SrLaAgS2Te (Cmcm)

The starting structure is a calculated one from the Open Quantum Materials Database.

How was it computed?
The geometry is from r2SCAN (our DFT code, 500 eV cutoff) under symmetry constraints. Values from PBEsol (our DFT code) and the machine-learned potential PET-OMat-S follow a separate relaxation.

Computing times, on virtual CPUs of a shared AMD EPYC server
Method | k-points | One run
r2SCAN (our DFT code) | 7×7×3 | 2.2 min on 1 CPU
r2SCAN (VASP) | 7×7×3 | not given
PBEsol (our DFT code) | 7×7×3 | 87 s on 1 CPU
r2SCAN+rVV10 (our DFT code) | 7×7×3 | 50 s on 2 CPUs
MGGAC (VASP) | 7×7×3 | not given
r2SCANh (our DFT code) | 3×3×1 | 86 s on 1 CPU
HSE06 (VASP) | 4×4×1 | not given
PET-OMat-S | n/a | under 1 s on 1 CPU
One run is the wall time to compute the 12-atom cell from scratch, at fixed geometry with those k-points, plus any analysis of its bands, orbitals and charges, which differs between methods. Semilocal runs correct the energies, forces and stresses of r2SCANh (our DFT code) for a coarse k-mesh, and a single run's time leaves them out.

The formation energy's elemental references include the S8 molecule.

Where are the atoms?
Orthorhombic, Cmcm (No. 63), with a = 4.217 Å, b = 14.425 Å, c = 11.616 Å
S 8f (0, 0.6225, 0.0822)
Sr 4c (0, 0.2086, 1/4)
Ag 4c (0, 0.5103, 1/4)
Te 4c (0, 0.1135, 3/4)
La 4a (0, 0, 0)

What does the calculation predict?
Formation energy (eV/atom): r2SCAN gives −1.738, PBEsol gives −1.514, PET-OMat-S gives −1.506

What is known of its stability?
At 0 K, PBEsol finds it unstable against strain.